Relaxed structures: CuGaW2O8

A uniaxial stress strained CuGaW2O8 along [100]. Positive strain is tensile. Indices refer to the conventional cell of the ordered crystal (P2). The atoms and the rest of the lattice relaxed, so that the only stress is the imposed one.

CuGaW2O8 (P2), -1% uniaxial strain along [100], relaxed in PBE (VASP):
{"group": "P2", "cell": {"a": 4.622, "b": 5.748, "c": 5.005, "beta": 90.85}, "sites": [["Cu", "1d", 0.5, 0.6729, 0.5], ["Ga", "1c", 0.5, 0.338, 0], ["O", "2e", 0.2072, 0.8952, 0.6829], ["O", "2e", 0.234, 0.1174, 0.1789], ["O", "2e", 0.2587, 0.3678, 0.666], ["O", "2e", 0.2627, 0.6174, 0.142], ["W", "1a", 0, 0.8219, 0], ["W", "1b", 0, 0.1717, 0.5]]}

CuGaW2O8 (P2), -2% uniaxial strain along [100], relaxed in PBE (VASP):
{"group": "P2", "cell": {"a": 4.575, "b": 5.768, "c": 5.017, "beta": 90.82}, "sites": [["Cu", "1d", 0.5, 0.6711, 0.5], ["Ga", "1c", 0.5, 0.3389, 0], ["O", "2e", 0.209, 0.8954, 0.683], ["O", "2e", 0.2352, 0.1173, 0.1788], ["O", "2e", 0.2587, 0.3677, 0.666], ["O", "2e", 0.2629, 0.6178, 0.1422], ["W", "1a", 0, 0.823, 0], ["W", "1b", 0, 0.1706, 0.5]]}

CuGaW2O8 (P2), -3% uniaxial strain along [100], relaxed in PBE (VASP):
{"group": "P2", "cell": {"a": 4.528, "b": 5.788, "c": 5.03, "beta": 90.79}, "sites": [["Cu", "1d", 0.5, 0.6693, 0.5], ["Ga", "1c", 0.5, 0.3399, 0], ["O", "2e", 0.2108, 0.8957, 0.6831], ["O", "2e", 0.2364, 0.1171, 0.1787], ["O", "2e", 0.2586, 0.3676, 0.666], ["O", "2e", 0.2631, 0.6182, 0.1425], ["W", "1a", 0, 0.8242, 0], ["W", "1b", 0, 0.1694, 0.5]]}

CuGaW2O8 (P2), -3% uniaxial strain along [100], other dimensions held, relaxed in PBE (VASP):
{"group": "P2", "cell": {"a": 4.528, "b": 5.728, "c": 4.992, "beta": 90.85}, "sites": [["Cu", "1d", 0.5, 0.6693, 0.5], ["Ga", "1c", 0.5, 0.34, 0], ["O", "2e", 0.2127, 0.8953, 0.6824], ["O", "2e", 0.2369, 0.1163, 0.1782], ["O", "2e", 0.2589, 0.3702, 0.6664], ["O", "2e", 0.2631, 0.6164, 0.1441], ["W", "1a", 0, 0.8238, 0], ["W", "1b", 0, 0.1704, 0.5]]}
